Computed properties of Na2RuZnC6N6 (Fm-3m)

Na2RuZnC6N6 was modelled from Cs2RuZnC6N6 (Fm-3m) by replacing Cs by Na.

Method
VASP relaxed the cell in HSE06, with PBE PAW potentials (C, N, Na_pv, Zn, Ru_pv), a 520 eV cutoff, Gaussian smearing of 0.02 eV, 25% exact exchange screened at 0.2 1/Å, and energies, forces and stresses corrected to twice the k-points along each axis by r2SCAN's change. A copy was also relaxed with r2SCAN (VASP) and the machine-learned potential MACE-MPA-0.

Computing times, on virtual CPUs of a shared Intel Xeon server
Method | k-points | One run
HSE06 (VASP) | 3×3×3 | 6.9 min on 16 CPUs
r2SCAN (VASP) | 4×4×4 | 4.7 min on 2 CPUs
rSCAN (VASP) | 4×4×4 | 12 min on 1 CPU
TASK (VASP) | 4×4×4 | 7.5 min on 1 CPU
revPBE0 (VASP) | 2×2×2 | 3.2 min on 4 CPUs
MACE-MPA-0 | n/a | 1 s on 1 CPU
One run is the wall time to compute the 16-atom cell from scratch, at fixed geometry with those k-points, plus any analysis of its bands, orbitals and charges, which differs between methods. Semilocal runs correct the energies, forces and stresses of HSE06 (VASP) for a coarse k-mesh, and a single run's time leaves them out.

A machine-learned potential finds that this structure, once disturbed, distorts and gains at least 94 meV per atom. The formation energy's elemental references include diamond-cubic C.

Properties
Property | Method and value
Band gap (eV) | HSE06 gives 3.77, r2SCAN gives 3.21
Formation energy (eV/atom) | HSE06 gives −0.046, r2SCAN gives −0.089, MACE-MPA-0 gives −0.060
Volume per atom (Å³) | HSE06 gives 18.57, r2SCAN gives 18.45, MACE-MPA-0 gives 18.90
Bulk modulus (GPa) | MACE-MPA-0 gives 65

In HSE06 the gap is indirect; the conduction edge is mainly Na s. TASK in the program VASP disagrees on the band gap, giving 5.53 eV.

Stability
At 0 K, PBEsol in the program VASP finds it unstable, with imaginary vibration at the zone centre (down to 101i cm⁻¹).

Structure
{"space_group": "Fm-3m (No. 225)", "abc_angstrom": [10.593, 10.593, 10.593], "angles": [90, 90, 90], "sites": [["C", "24e", 0, 0, 0.3108], ["N", "24e", 0, 0, 0.2008], ["Zn", "4a", 0, 0, 0], ["Ru", "4b", 0, 0, 0.5], ["Na", "8c", 0.25, 0.25, 0.25]]}